Relaxed structures: MoIrCo3Ni3

In MoIrCo3Ni3, every Co atom was replaced by Ru or Rh. Each began in the structure of MoIrCo3Ni3, and the atoms and the lattice relaxed within its symmetry.

MoIrCo3Ni3 (P-4m2), spin-polarized, relaxed in LDA (our DFT code) (doubtful):
{"group": "P-4m2", "cell": {"a": 3.529, "c": 7.066}, "sites": [["Co", "1b", 0.5, 0.5, 0], ["Co", "2g", 0, 0.5, 0.2464], ["Ir", "1d", 0, 0, 0.5], ["Mo", "1a", 0, 0, 0], ["Ni", "1c", 0.5, 0.5, 0.5], ["Ni", "2g", 0, 0.5, 0.7533]]}

MoIrCo3Ni3 (P-4m2), spin-polarized, relaxed in HSE06 (our DFT code) (doubtful):
{"group": "P-4m2", "cell": {"a": 3.635, "c": 7.53}, "sites": [["Co", "1b", 0.5, 0.5, 0], ["Co", "2g", 0, 0.5, 0.2589], ["Ir", "1d", 0, 0, 0.5], ["Mo", "1a", 0, 0, 0], ["Ni", "1c", 0.5, 0.5, 0.5], ["Ni", "2g", 0, 0.5, 0.743]]}

MoIrRu3Ni3 (P-4m2), relaxed in LDA (our DFT code):
{"group": "P-4m2", "cell": {"a": 3.642, "c": 7.447}, "sites": [["Ir", "1d", 0, 0, 0.5], ["Mo", "1a", 0, 0, 0], ["Ni", "1c", 0.5, 0.5, 0.5], ["Ni", "2g", 0, 0.5, 0.7503], ["Ru", "1b", 0.5, 0.5, 0], ["Ru", "2g", 0, 0.5, 0.2562]]}

MoIrRu3Ni3 (P-4m2), relaxed in r2SCAN (our DFT code):
{"group": "P-4m2", "cell": {"a": 3.683, "c": 7.531}, "sites": [["Ir", "1d", 0, 0, 0.5], ["Mo", "1a", 0, 0, 0], ["Ni", "1c", 0.5, 0.5, 0.5], ["Ni", "2g", 0, 0.5, 0.7499], ["Ru", "1b", 0.5, 0.5, 0], ["Ru", "2g", 0, 0.5, 0.2554]]}

MoIrRu3Ni3 (P-4m2), relaxed in HSE06 (our DFT code):
{"group": "P-4m2", "cell": {"a": 3.664, "c": 7.504}, "sites": [["Ir", "1d", 0, 0, 0.5], ["Mo", "1a", 0, 0, 0], ["Ni", "1c", 0.5, 0.5, 0.5], ["Ni", "2g", 0, 0.5, 0.7506], ["Ru", "1b", 0.5, 0.5, 0], ["Ru", "2g", 0, 0.5, 0.2536]]}

MoIrRh3Ni3 (P-4m2), relaxed in LDA (our DFT code):
{"group": "P-4m2", "cell": {"a": 3.654, "c": 7.427}, "sites": [["Ir", "1d", 0, 0, 0.5], ["Mo", "1a", 0, 0, 0], ["Ni", "1c", 0.5, 0.5, 0.5], ["Ni", "2g", 0, 0.5, 0.7474], ["Rh", "1b", 0.5, 0.5, 0], ["Rh", "2g", 0, 0.5, 0.2525]]}

MoIrRh3Ni3 (P-4m2), relaxed in r2SCAN (our DFT code):
{"group": "P-4m2", "cell": {"a": 3.693, "c": 7.531}, "sites": [["Ir", "1d", 0, 0, 0.5], ["Mo", "1a", 0, 0, 0], ["Ni", "1c", 0.5, 0.5, 0.5], ["Ni", "2g", 0, 0.5, 0.7466], ["Rh", "1b", 0.5, 0.5, 0], ["Rh", "2g", 0, 0.5, 0.2518]]}

MoIrRh3Ni3 (P-4m2), relaxed in HSE06 (our DFT code):
{"group": "P-4m2", "cell": {"a": 3.66, "c": 7.582}, "sites": [["Ir", "1d", 0, 0, 0.5], ["Mo", "1a", 0, 0, 0], ["Ni", "1c", 0.5, 0.5, 0.5], ["Ni", "2g", 0, 0.5, 0.7459], ["Rh", "1b", 0.5, 0.5, 0], ["Rh", "2g", 0, 0.5, 0.2505]]}

MoIrRu3Ni3 (P-4m2), held on the lattice of MoIrCo3Ni3, relaxed in PBEsol (VASP):
{"group": "P-4m2", "cell": {"a": 3.561, "c": 7.137}, "sites": [["Ir", "1d", 0, 0, 0.5], ["Mo", "1a", 0, 0, 0], ["Ni", "1c", 0.5, 0.5, 0.5], ["Ni", "2g", 0, 0.5, 0.748], ["Ru", "1b", 0.5, 0.5, 0], ["Ru", "2g", 0, 0.5, 0.256]]}

MoIrRu3Ni3 (P-4m2), held on the lattice of MoIrCo3Ni3, relaxed in LDA (our DFT code):
{"group": "P-4m2", "cell": {"a": 3.529, "c": 7.066}, "sites": [["Ir", "1d", 0, 0, 0.5], ["Mo", "1a", 0, 0, 0], ["Ni", "1c", 0.5, 0.5, 0.5], ["Ni", "2g", 0, 0.5, 0.7477], ["Ru", "1b", 0.5, 0.5, 0], ["Ru", "2g", 0, 0.5, 0.2563]]}

MoIrRu3Ni3 (P-4m2), held on the lattice of MoIrCo3Ni3, relaxed in r2SCAN (our DFT code):
{"group": "P-4m2", "cell": {"a": 3.634, "c": 7.11}, "sites": [["Ir", "1d", 0, 0, 0.5], ["Mo", "1a", 0, 0, 0], ["Ni", "1c", 0.5, 0.5, 0.5], ["Ni", "2g", 0, 0.5, 0.7475], ["Ru", "1b", 0.5, 0.5, 0], ["Ru", "2g", 0, 0.5, 0.2551]]}

MoIrRu3Ni3 (P-4m2), held on the lattice of MoIrCo3Ni3, relaxed in HSE06 (our DFT code):
{"group": "P-4m2", "cell": {"a": 3.636, "c": 7.526}, "sites": [["Ir", "1d", 0, 0, 0.5], ["Mo", "1a", 0, 0, 0], ["Ni", "1c", 0.5, 0.5, 0.5], ["Ni", "2g", 0, 0.5, 0.7506], ["Ru", "1b", 0.5, 0.5, 0], ["Ru", "2g", 0, 0.5, 0.2541]]}
